Crystal record: SmCo4C (P6/mmm)

The starting structure is that of DyNi4B (Cmmm), with Dy replaced by Sm, Ni replaced by Co, and B replaced by C.

Method
VASP relaxed the atoms and the lattice in PBE, with PBE PAW potentials (C, Co, Sm_3), a 520 eV cutoff, Gaussian smearing of 0.1 eV and 6×6×4 k-points along the computed cell's own vectors. The spins are collinear and spin–orbit coupling is left out, so no moment has an orbital part. An atom's moment is the part within a sphere round it, so the atoms' moments needn't add up to the cell's. In a test, such moments on V to Ni lay typically 0.2 to 0.4 μB from measured ordered moments. In a test, a search of spin orders like the one below ended with antiparallel spins for three in four known antiferromagnets, and with parallel ones for seven in eight ferromagnets.

Computing times, on virtual CPUs of a shared server
Method | k-points | Work | Runs | Total CPU time
PBE (VASP) | 6×6×4 | 1 cell of 12 atoms, relaxed | 6 | 5.9 h
A total includes any relaxation, mostly from another method's geometry, and further runs for band edges, spin states, other properties or references, whose cells and meshes can differ.

A machine-learned potential finds that the relaxed structure, once disturbed, distorts and gains about 6 meV per atom or more. The 4f electrons of Sm are frozen in the core, as in Sm³⁺, so no computed moment includes theirs. By Hund's rules the free ion has 0.71 μB, from spin and orbit together, and a crystal's field can lower that. The PBE formation energy is against the pure elements, each relaxed by the same method, and has no fitted corrections. In a test on known compounds, such values lay typically 0.05 eV per atom from measured enthalpies, and over 0.18 in one case of ten. It doesn't show whether the crystal is stable against other compounds.

Structure
The crystal is hexagonal (P6/mmm). Its 12-atom cell in JSON:
{"lattice_angstrom": [[2.5255, -4.3744, 0.0], [2.5255, 4.3744, 0.0], [0.0, 0.0, 6.6859]], "species": ["C", "C", "Co", "Co", "Co", "Co", "Co", "Co", "Co", "Co", "Sm", "Sm"], "fractional": [[0.1667, 0.8333, 0.5], [0.8333, 0.1667, 0.5], [0.1667, 0.8333, 0.0], [0.8333, 0.1667, 0.0], [0.0, 0.0, 0.6969], [0.0, 0.5, 0.6969], [0.5, 0.0, 0.6969], [0.0, 0.0, 0.3031], [0.0, 0.5, 0.3031], [0.5, 0.0, 0.3031], [0.5, 0.5, 0.0], [0.5, 0.5, 0.5]]}

Spin moments in μB, without the 4f electrons of Sm, in the same order of atoms:
PBE: −0.02 −0.02 1.65 1.65 0.48 0.48 0.48 0.48 0.48 0.48 −0.13 −0.10

Results
Net spin moment of the 12-atom cell, without the 4f electrons of Sm: PBE gives 5.68 μB
Formation energy: PBE gives −0.117 eV/atom
Volume: PBE gives 12.31 Å³ per atom

In PBE the state given has parallel spins, and no gap or one of under 0.1 eV. Its spins started with sizes of 2.5 μB on Co. The crystal was first relaxed from a start with parallel spins, and two other patterns of signs were then tried at that geometry. The first state is the one given. The nearest other had antiparallel spins that cancel, and lay 15 meV per atom of Co above it. An order that wasn't tried may lie lower. The relaxation kept the symmetry of the atoms and their starting spins. Any distortions of under 0.02 Å were then averaged out. The crystal started in the space group Cmmm and ended in P6/mmm.